Crystal record: Ta4Al3C6 (P63/mmc)

Ta4Al3C6 was derived from Zr4Al3C6 (P63/mmc) by replacing Zr by Ta.

Structure relaxed by PBEsol in the program VASP. Relaxed separately: the machine-learned potential MACE-MPA-0.

Computing times, on virtual CPUs of a shared server
Method | k-points | One run
PBEsol (VASP) | 12×12×1 | 3 min on 4 CPUs
r2SCAN (VASP) | 12×12×1 | 21 min on 8 CPUs
MACE-MPA-0 | n/a | 1 s on 1 CPU
One run is the wall time to compute the 26-atom cell from scratch, at fixed geometry with those k-points, plus any analysis of its bands, orbitals and charges, which differs between methods.

The density of states is a broadened average over interpolated bands, and can be 20% or more from the value at the Fermi level itself. The formation energy's elemental references include diamond-cubic C.

Formation energy (eV/atom): PBEsol gives −0.385, MACE-MPA-0 gives −0.408
Volume per atom (Å³): PBEsol gives 11.02, MACE-MPA-0 gives 11.24
Bulk modulus (GPa): MACE-MPA-0 gives 270
Density of states within 0.4 eV of E_F (states/eV per atom): PBEsol gives 0.19

It has no band gap in PBEsol, and the states at the Fermi level are mainly Ta d and C p.

At 0 K, MACE-MPA-0 finds no imaginary vibration at the zone centre.

{"space_group": "P63/mmc (No. 194)", "abc_angstrom": [3.226, 3.226, 31.778], "angles": [90, 90, 120], "sites": [["C", "4f", 0.6667, 0.3333, 0.0789], ["C", "4f", 0.3333, 0.6667, 0.1633], ["C", "2d", 0.6667, 0.3333, 0.25], ["C", "2a", 0, 0, 0], ["Al", "4f", 0.6667, 0.3333, 0.1858], ["Al", "2c", 0.3333, 0.6667, 0.25], ["Ta", "4f", 0.3333, 0.6667, 0.0414], ["Ta", "4e", 0, 0, 0.116]]}